Computed properties of MgY2Ag (P4mm)

The starting structure is a calculated one from the Alexandria database (agm003167906).

Method
We optimised the atoms and lattice with plane-wave r2SCAN in our DFT code, keeping the symmetry. For comparison we relaxed it with PBEsol (our DFT code).

Computing times, on virtual CPUs of a shared AMD EPYC server
Method | k-points | One run
r2SCAN (our DFT code) | 10×10×5 | 53 s on 1 CPU
PBEsol (our DFT code) | 10×10×5 | 31 s on 1 CPU
LAK (VASP) | 10×10×5 | not given
HSE06 (our DFT code) | 8×8×4 | 85 s on 2 CPUs
One run is the wall time to compute the 4-atom cell from scratch, at fixed geometry with those k-points, plus any analysis of its bands, orbitals and charges, which differs between methods.

The plasma energy is the unscreened one, from the bands' slopes on the Fermi surface, which was sampled on a fine grid of its own, and not on the k-mesh. It is not the plasmon's energy, which is shifted by transitions between bands. Among metals that have been measured, Drude fits to optical data mostly come within 10% of such values for simple and noble metals. They are up to about 40% lower for transition metals and their compounds, and lower still for strongly correlated ones. The mean over directions is a root mean square. The resistivity is only the part that phonons cause in a perfect, ordered crystal, by the Boltzmann equation with harmonic phonons and no thermal expansion. In tests, half of 74 compounds measured 1.1 to 2 times r2SCAN's value, or 1.2 to 2.1 times PBEsol's, in part from their defects. A quarter measured more, carbides often several times as much, and a few about a third less than was computed. With a mean free path under about 3 nm a real metal's resistivity begins to saturate. That is left out, and may be why PBEsol puts titanium's and vanadium's about 25% high. Vanadium's is 60% high in r2SCAN, which makes its coupling too strong. The mean over directions is the inverse of the mean conductivity, and is near a polycrystal's value.

Properties
Method | Formation energy (eV/atom) | Volume per atom (Å³) | Resistivity from phonons at 300 K (mean over directions), in μΩ cm | Drude plasma energy (mean over directions), in eV
r2SCAN | −0.115 | 25.68 | n/a | 3.63
PBEsol | −0.134 | 24.58 | 83 | 3.66

It has no band gap in r2SCAN, and the states at the Fermi level are mainly Y d. It has none in HSE06 either. Local-orbital PBEsol in the program CP2K has no result, as it failed a test of convergence.

Stability
At 0 K, r2SCAN finds no imaginary vibration in a supercell of 128 atoms.

Structure
Tetragonal, P4mm (No. 99), with a = 3.705 Å, c = 7.483 Å
Mg 1a (0, 0, 0.572)
Y 1a (0, 0, 0.000), 1b (1/2, 1/2, 0.309)
Ag 1b (1/2, 1/2, 0.760)